Relaxed structures: Zn4SiGeO8

In Zn4SiGeO8, every Zn atom was replaced by Mg or Cd. Each began in the structure of Zn4SiGeO8, and the atoms and the lattice relaxed within its symmetry.

Cd4SiGeO8 (F-43m), relaxed in PBEsol:
{"group": "F-43m", "cell": {"a": 8.78}, "sites": [["Cd", "16e", 0.1265, 0.1265, 0.3735], ["Ge", "4d", 0.25, 0.25, 0.75], ["O", "16e", 0.1099, 0.1099, 0.1099], ["O", "16e", 0.1326, 0.1326, 0.6326], ["Si", "4a", 0, 0, 0]]}

Cd4SiGeO8 (F-43m), held on the lattice of Zn4SiGeO8, relaxed in r2SCAN:
{"group": "F-43m", "cell": {"a": 8.237}, "sites": [["Cd", "16e", 0.1274, 0.1274, 0.3726], ["Ge", "4d", 0.25, 0.25, 0.75], ["O", "16e", 0.1111, 0.1111, 0.1111], ["O", "16e", 0.1315, 0.1315, 0.6315], ["Si", "4a", 0, 0, 0]]}

Cd4SiGeO8 (F-43m), held on the lattice of Zn4SiGeO8, relaxed in PBEsol:
{"group": "F-43m", "cell": {"a": 8.242}, "sites": [["Cd", "16e", 0.1275, 0.1275, 0.3725], ["Ge", "4d", 0.25, 0.25, 0.75], ["O", "16e", 0.1116, 0.1116, 0.1116], ["O", "16e", 0.1309, 0.1309, 0.6309], ["Si", "4a", 0, 0, 0]]}
